Relaxed structures: In2GaNAs2

Biaxial strain was applied to In2GaNAs2 in the (010) plane. Positive strain is tensile. Indices refer to the conventional cell of the ordered crystal (Imm2). The atoms and the rest of the lattice relaxed, so that the only stress is the imposed one.

In2GaNAs2 (Imm2), +0.8% biaxial strain in the (010) plane, relaxed in PBE (VASP):
{"group": "Imm2", "cell": {"a": 3.953, "b": 12.17, "c": 5.654}, "sites": [["As", "4d", 0, 0.3429, 0.0212], ["Ga", "2b", 0, 0.5, 0.3035], ["In", "4d", 0, 0.1429, 0.2144], ["N", "2a", 0, 0, 0.9754]]}

In2GaNAs2 (Imm2), +1.6% biaxial strain in the (010) plane, relaxed in PBE (VASP):
{"group": "Imm2", "cell": {"a": 3.984, "b": 12.116, "c": 5.699}, "sites": [["As", "4d", 0, 0.3431, 0.0196], ["Ga", "2b", 0, 0.5, 0.3036], ["In", "4d", 0, 0.1429, 0.2155], ["N", "2a", 0, 0, 0.9762]]}

In2GaNAs2 (Imm2), +2.4% biaxial strain in the (010) plane, relaxed in PBE (VASP):
{"group": "Imm2", "cell": {"a": 4.015, "b": 12.067, "c": 5.744}, "sites": [["As", "4d", 0, 0.3433, 0.0181], ["Ga", "2b", 0, 0.5, 0.3036], ["In", "4d", 0, 0.143, 0.2165], ["N", "2a", 0, 0, 0.9771]]}

In2GaNAs2 (Imm2), +2.4% biaxial strain in the (010) plane, other dimensions held, relaxed in PBE (VASP):
{"group": "Imm2", "cell": {"a": 4.015, "b": 12.229, "c": 5.744}, "sites": [["As", "4d", 0, 0.3428, 0.0191], ["Ga", "2b", 0, 0.5, 0.3022], ["In", "4d", 0, 0.1427, 0.2158], ["N", "2a", 0, 0, 0.978]]}
